Na3Ca3Sb2Bi (P-62m)

This crystal was derived from Na3Sr3Sb2Bi (P-62m) by replacing Sr by Ca.

The geometry is from PBEsol (VASP, 520 eV cutoff) under symmetry constraints. Values from the hybrid HSE06 (VASP), the machine-learned potential PET-OMat-S and SCAN+rVV10 (VASP) follow a separate relaxation.

Computing times, on virtual CPUs of a shared AMD EPYC server
Method | k-points | One run
PBEsol (VASP) | 3×3×5 | 95 s on 1 CPU
SCAN+rVV10 (VASP) | 3×3×5 | 2.4 min on 6 CPUs
HSE06 (VASP) | 2×2×3 | 1.9 min on 16 CPUs
PET-OMat-S | n/a | under 1 s on 1 CPU
One run is the wall time to compute the 9-atom cell from scratch, at fixed geometry with those k-points, plus any analysis of its bands, orbitals and charges, which differs between methods. Semilocal runs correct the energies, forces and stresses of HSE06 (VASP) for a coarse k-mesh, and a single run's time leaves them out.

Spin-orbit coupling is left out of the properties listed below, though the crystal holds Bi and Sb. SCAN+rVV10 is the meta-GGA SCAN with nonlocal correlation for dispersion forces. SCAN+rVV10 typically makes a semiconductor's gap 0.8 eV too narrow. The HSE06 k-mesh is coarse, which can put its gap about 0.1 eV off.

Property | Method and value
Band gap (eV) | PBEsol gives 0.62, HSE06 gives 1.16, SCAN+rVV10 gives 0.98
Formation energy (eV/atom) | PBEsol gives −0.747, HSE06 gives −0.846, PET-OMat-S gives −0.729, SCAN+rVV10 gives −0.841
Volume per atom (Å³) | PBEsol gives 28.71, HSE06 gives 29.50, PET-OMat-S gives 29.84, SCAN+rVV10 gives 28.99
Bulk modulus (GPa) | PBEsol gives 33, PET-OMat-S gives 31
Harmonic-mean electron mass (m_e) | HSE06 gives 0.129, SCAN+rVV10 gives 0.166
Harmonic-mean hole mass (m_e) | HSE06 gives 0.28, SCAN+rVV10 gives 0.30
Shear modulus (GPa) | PBEsol gives 23, PET-OMat-S gives 20
Debye temperature from elasticity (K) | PBEsol gives 254, PET-OMat-S gives 237
Highest TO phonon at Γ (cm⁻¹) | PBEsol gives 223, PET-OMat-S gives 211

In PBEsol the gap is direct; the valence edge is mainly Bi p; the conduction edge is mainly Ca d, Sb s and Ca s.

At 0 K, PBEsol finds no imaginary vibration at the zone centre.

The crystal is hexagonal, P-62m (No. 189), with a = 7.975 Å, c = 4.691 Å. Its sites are Na 3f (0, 0.2459, 0); Ca 3g (0, 0.5794, 1/2); Sb 2c (1/3, 2/3, 0); Bi 1b (0, 0, 1/2).